Crystal record: VTaCoSi2 (I-4m2)

VTaCoSi2 was built from ZrNbCoSi2 (I-4m2; itself made from Co2ZrSi2 by substitution) by replacing Nb by Ta, then replacing Zr by V.

Method
We optimised the atoms and lattice with plane-wave PBEsol in VASP, keeping the symmetry. For comparison we relaxed it with the machine-learned potential SevenNet-0 and r2SCAN (VASP).

Computing times, on virtual CPUs of a shared Intel Xeon server
Method | k-points | One run
PBEsol (VASP) | 11×11×11 | not given
r2SCAN (VASP) | 11×11×11 | not given
SevenNet-0 | n/a | under 1 s on 1 CPU
PBEsol+DMFT (w2dynamics) | 14×14×14 | 11 min on 8 CPUs
One run is the wall time to compute the 5-atom cell from scratch, at fixed geometry with those k-points, plus any analysis of its bands, orbitals and charges, which differs between methods. DMFT's k-points and times are for primitive cells, which can have fewer atoms, and one run covers its bands and all the iterations of its loop.

A machine-learned potential finds that this structure, once disturbed, distorts and gains at least 351 meV per atom. The density of states is a broadened average over interpolated bands, and can be 20% or more from the value at the Fermi level itself. Bulk VTaCoSi2 was computed with parallel spins. At its relaxed geometry under PBEsol, the lower of two antiparallel starts ends about 50 meV per magnetic atom higher, and no other order was tried.

Structure
Tetragonal, I-4m2 (No. 119), with a = 3.581 Å, c = 11.293 Å
Si 4e (0, 0, 0.4007)
Co 2d (1/2, 0, 1/4)
V 2a (0, 0, 0)
Ta 2c (0, 1/2, 1/4)

Stability
At 0 K, SevenNet-0 finds it unstable, with imaginary vibration at the zone centre (down to 157i cm⁻¹).

Properties
Formation energy (eV/atom): PBEsol gives 0.006, SevenNet-0 gives −0.082
Spin moment per atom (μB): PBEsol gives 0.53, r2SCAN gives 0.83
Volume per atom (Å³): PBEsol gives 14.48, SevenNet-0 gives 14.52
Density of states at E_F (states/eV per atom): PBEsol gives 0.88, r2SCAN gives 0.66

It has no band gap in PBEsol, and the states at the Fermi level are mainly V d and Co d. Dynamical mean-field theory (PBEsol+DMFT in w2dynamics; U = 7.3 eV and J = 0.88 eV on Co d; U = 4.9 eV and J = 0.64 eV on V d) describes the paramagnet at 600 K. Such results depend on U and J. The paramagnet is a metal whose quasiparticles are damped, so its mass enhancement is rough. It has a mass enhancement of 1.9 and unscreened d moments of up to 1.4 μB.